Relaxed structures: PbSnTe2

Films of PbSnTe2 with (110) faces were cut to different thicknesses. Each has the bulk's composition, and bare surfaces. Indices refer to the conventional cell of the ordered crystal (P4/mmm). On the cubic axes of the simpler crystal in which Sn and Pb aren't told apart, (110) is of the type {100}. The in-plane lattice was held at the bulk's, and all atoms relaxed.

The (110) surface of PbSnTe2 (P4/mmm), 9.7 Å film, relaxed in PBE (VASP):
12
Lattice="6.5071 0 0 0 6.4876 0 0 0 19.4781" pbc="T T F"
Te 0 0 6.547
Te 3.254 3.244 6.476
Pb 3.254 0 6.571
Sn 0 3.244 6.646
Sn 0 0 9.739
Te 3.254 0 9.739
Te 0 3.244 9.739
Pb 3.254 3.244 9.739
Sn 0 3.244 12.832
Te 0 0 12.932
Pb 3.254 0 12.907
Te 3.254 3.244 13.002

The (110) surface of PbSnTe2 (P4/mmm), 13.0 Å film, relaxed in PBE (VASP):
16
Lattice="6.5071 0 0 0 6.4876 0 0 0 22.7171" pbc="T T F"
Te 3.254 3.244 6.378
Te 0 0 6.474
Pb 3.254 0 6.6
Sn 0 3.244 6.656
Sn 0 0 9.513
Pb 3.254 3.244 9.521
Te 3.254 0 9.706
Te 0 3.244 9.674
Te 0 0 13.044
Te 3.254 3.244 13.012
Pb 3.254 0 13.196
Sn 0 3.244 13.204
Sn 0 0 16.061
Pb 3.254 3.244 16.117
Te 0 3.244 16.243
Te 3.254 0 16.339

The (110) surface of PbSnTe2 (P4/mmm), 16.2 Å film, relaxed in PBE (VASP):
20
Lattice="6.5071 0 0 0 6.4876 0 0 0 25.9562" pbc="T T F"
Te 3.254 3.244 6.403
Te 0 0 6.506
Pb 3.254 0 6.552
Sn 0 3.244 6.643
Sn 0 0 9.613
Pb 3.254 3.244 9.593
Te 3.254 0 9.677
Te 0 3.244 9.698
Te 0 0 12.978
Pb 3.254 0 12.978
Sn 0 3.244 12.978
Te 3.254 3.244 12.978
Sn 0 0 16.343
Te 3.254 0 16.28
Te 0 3.244 16.259
Pb 3.254 3.244 16.363
Sn 0 3.244 19.313
Te 0 0 19.45
Pb 3.254 0 19.404
Te 3.254 3.244 19.553

The (110) surface of PbSnTe2 (P4/mmm), 19.4 Å film, relaxed in PBE (VASP):
24
Lattice="6.5071 0 0 0 6.4876 0 0 0 29.1952" pbc="T T F"
Te 3.254 3.244 6.345
Te 0 0 6.446
Pb 3.254 0 6.532
Sn 0 3.244 6.614
Sn 0 0 9.501
Pb 3.254 3.244 9.512
Te 3.254 0 9.648
Te 0 3.244 9.642
Te 3.254 3.244 12.939
Te 0 0 12.984
Pb 3.254 0 13.036
Sn 0 3.244 13.099
Sn 0 0 16.096
Te 0 3.244 16.211
Pb 3.254 3.244 16.159
Te 3.254 0 16.256
Te 3.254 3.244 19.547
Te 0 0 19.553
Pb 3.254 0 19.683
Sn 0 3.244 19.694
Sn 0 0 22.581
Te 0 3.244 22.749
Pb 3.254 3.244 22.663
Te 3.254 0 22.85
